Computed properties of Ba2CaNb3O9 (P-3m1)

Ba2CaNb3O9 was built from SrNbO3 (Pm-3m) by replacing 33.3% of the Sr by Ca in an ordered pattern, then replacing Sr by Ba.

Structure relaxed by r2SCAN in the program VASP. Relaxed separately: the machine-learned potential MACE-MPA-0.

Computing times, on virtual CPUs of a shared AMD EPYC server
Method | k-points | One run
r2SCAN (VASP) | 7×7×5 | not given
r2SCAN (GPAW) | 7×7×5 | 7.7 min on 8 CPUs
mBEEF (VASP) | 7×7×5 | not given
MACE-MPA-0 | n/a | under 1 s on 1 CPU
PBEsol+DMFT (w2dynamics) | 8×8×6 | not given
One run is the wall time to compute the 15-atom cell from scratch, at fixed geometry with those k-points, plus any analysis of its bands, orbitals and charges, which differs between methods. DMFT's k-points and times are for primitive cells, which can have fewer atoms, and one run covers its bands and all the iterations of its loop.

The density of states is a broadened average over interpolated bands, and can be 20% or more from the value at the Fermi level itself.

The crystal is trigonal (P-3m1). Its primitive cell in extended XYZ format, in Å:
15
Lattice="4.0704 0 4.0704 0 4.0704 4.0704 -4.057 -4.057 4.057" pbc="T T T"
O 0 2.035 2.035
O 0.008 2.068 6.072
O 0.005 -2.055 6.125
O 2.035 0 2.035
O 2.068 0.008 6.072
O -2.055 0.005 6.125
O -2.055 -2.055 4.065
O 2.035 2.035 4.07
O 2.068 2.068 8.133
Ca 0 0 0
Ba 0.009 0.009 4.061
Ba 0.004 0.004 8.137
Nb -2.033 -2.033 6.103
Nb 2.046 2.046 6.095
Nb -2.028 -2.028 2.028

At 0 K, MACE-MPA-0 finds it unstable, with imaginary vibration at the zone centre (down to 110i cm⁻¹).

Property | r2SCAN | MACE-MPA-0
Formation energy (eV/atom) | −3.117 | −2.870
Volume per atom (Å³) | 13.44 | 13.91
Bulk modulus (GPa) | n/a | 165
Density of states within 0.4 eV of E_F (states/eV per atom) | 0.25 | n/a

It has no band gap in r2SCAN, and the states at the Fermi level are mainly Nb d. Dynamical mean-field theory (PBEsol+DMFT in w2dynamics; U = 3.1 eV and J = 0.48 eV on Nb d; a static U of 8 eV on O p) describes the paramagnet at 600 K. Such results depend on U and J, and some true Mott insulators stay metals. The paramagnet is a Fermi liquid. It has a mass enhancement of 1.2 and no large unscreened d moment.